Crystal record: KNa2Mn2O4 (Cmcm)

The starting structure is that of K3Ni2O4 (Cmcm), with Ni replaced by Mn, and the K on one of its sites replaced by Na.

VASP relaxed the atoms and the lattice in PBE+U, with PBE PAW potentials (O, Na_pv, K_sv, Mn_pv), a 520 eV cutoff, Gaussian smearing of 0.05 eV, U = 3.9 eV on Mn d and 5×5×2 k-points along the computed cell's own vectors. r2SCAN was run once at that geometry, with no U, from the same starting spins. The spins are collinear and spin–orbit coupling is left out, so no moment has an orbital part. An atom's moment is the part within a sphere round it, so the atoms' moments needn't add up to the cell's. In a test, such moments on V to Ni lay typically 0.2 to 0.4 μB from measured ordered moments. In a test, a search of spin orders like the one below ended with antiparallel spins for three in four known antiferromagnets, and with parallel ones for seven in eight ferromagnets.

Computing times, on virtual CPUs of a shared Intel Xeon server
Method | k-points | Work | Runs | Total CPU time
PBE+U (VASP) | 5×5×2 | 1 cell of 18 atoms, relaxed | 5 | 4.2 h
r2SCAN (VASP) | 5×5×2 | 1 cell of 18 atoms, fixed geometry | 1 | 38 min
A total includes any relaxation, mostly from another method's geometry, and further runs for band edges, spin states, other properties or references, whose cells and meshes can differ.

A machine-learned potential finds that the relaxed structure, once disturbed, distorts and gains about 45 meV per atom or more. The PBE+U formation energy is against the pure elements, each relaxed by the same method but with no U on Mn. It includes the fitted corrections of Wang et al. (2021) that the Materials Project uses: −0.687 eV for each O and −1.668 eV for each Mn. In a test on known compounds, such values lay typically 0.05 eV per atom from measured enthalpies, and over 0.18 in one case of ten. It doesn't show whether the crystal is stable against other compounds.

The crystal is orthorhombic (Cmcm). Its 18-atom cell in extended XYZ format, in Å:
18
Lattice="3.0004 -4.4197 0 3.0004 4.4197 0 0 0 10.809" pbc="T T T"
O 1.708 -0.642 6.644
O 1.708 -0.642 9.569
O 4.292 -0.642 6.644
O 1.708 0.642 1.24
O 4.292 0.642 4.165
O 4.292 -0.642 9.569
O 1.708 0.642 4.165
O 4.292 0.642 1.24
Na 3 -3.278 6.186
Na 3 3.278 0.781
Na 3 3.278 4.623
Na 3 -3.278 10.028
K 3 -2.509 2.702
K 3 2.509 8.107
Mn 3 -0.711 8.107
Mn 3 0 5.405
Mn 3 0 0
Mn 3 0.711 2.702

Spin moments in μB, in the same order of atoms:
PBE+U: −0.02 −0.02 −0.02 −0.02 −0.02 −0.02 −0.02 −0.02 −0.01 −0.01 −0.01 −0.01 −0.01 −0.01 3.25 3.73 3.73 3.25
r2SCAN: 0.03 0.03 0.03 0.03 0.03 0.03 0.03 0.03 0.00 0.00 0.00 0.00 −0.01 −0.01 3.15 3.52 3.52 3.15

Property | Method and value
Net spin moment of the 18-atom cell | PBE+U gives 14.00 μB, r2SCAN gives 14.00 μB
Formation energy | PBE+U gives −1.704 eV/atom
Volume | PBE+U gives 15.93 Å³ per atom

In PBE+U the state given has parallel spins, and a gap at the computed k-points. Its spins started with sizes of 5 μB on Mn. The crystal was first relaxed from a start with parallel spins, and two other patterns of signs were then tried at that geometry. The first state is the one given. The nearest other had antiparallel spins that don't cancel, with a net moment of 8.00 μB for this cell, and lay 8 meV per atom of Mn above it. So small a difference leaves the true order open. The relaxation kept the symmetry of the atoms and their starting spins. Any distortions of under 0.02 Å were then averaged out.